Relaxed structures: PbCdSeTe

Hydrostatic pressure was applied to PbCdSeTe. The atoms and the lattice relaxed at each pressure.

PbCdSeTe (R3m), relaxed in RPBE (SIESTA):
{"group": "R3m", "cell": {"a": 4.437, "c": 21.704}, "sites": [["Cd", "3a", 0, 0, 0.2563], ["Pb", "3a", 0, 0, 0.7461], ["Se", "3a", 0, 0, 0.991], ["Te", "3a", 0, 0, 0.5066]]}

PbCdSeTe (R3m), at 2 GPa, relaxed in PBE (VASP):
{"group": "R3m", "cell": {"a": 4.31, "c": 20.999}, "sites": [["Cd", "3a", 0, 0, 0.7444], ["Pb", "3a", 0, 0, 0.2551], ["Se", "3a", 0, 0, 0.0079], ["Te", "3a", 0, 0, 0.4926]]}

PbCdSeTe (R3m), at 4 GPa, relaxed in PBE (VASP):
{"group": "R3m", "cell": {"a": 4.266, "c": 20.748}, "sites": [["Cd", "3a", 0, 0, 0.7442], ["Pb", "3a", 0, 0, 0.2551], ["Se", "3a", 0, 0, 0.008], ["Te", "3a", 0, 0, 0.4927]]}

PbCdSeTe (R3m), at 6 GPa, relaxed in PBE (VASP):
{"group": "R3m", "cell": {"a": 4.228, "c": 20.523}, "sites": [["Cd", "3a", 0, 0, 0.7441], ["Pb", "3a", 0, 0, 0.2552], ["Se", "3a", 0, 0, 0.008], ["Te", "3a", 0, 0, 0.4927]]}

PbCdSeTe (R3m), at 8 GPa, relaxed in PBE (VASP):
{"group": "R3m", "cell": {"a": 4.195, "c": 20.318}, "sites": [["Cd", "3a", 0, 0, 0.256], ["Pb", "3a", 0, 0, 0.7447], ["Se", "3a", 0, 0, 0.992], ["Te", "3a", 0, 0, 0.5073]]}

PbCdSeTe (R3m), at 8 GPa, relaxed in RPBE (SIESTA):
{"group": "R3m", "cell": {"a": 4.252, "c": 20.616}, "sites": [["Cd", "3a", 0, 0, 0.7444], ["Pb", "3a", 0, 0, 0.2548], ["Se", "3a", 0, 0, 0.008], ["Te", "3a", 0, 0, 0.4928]]}
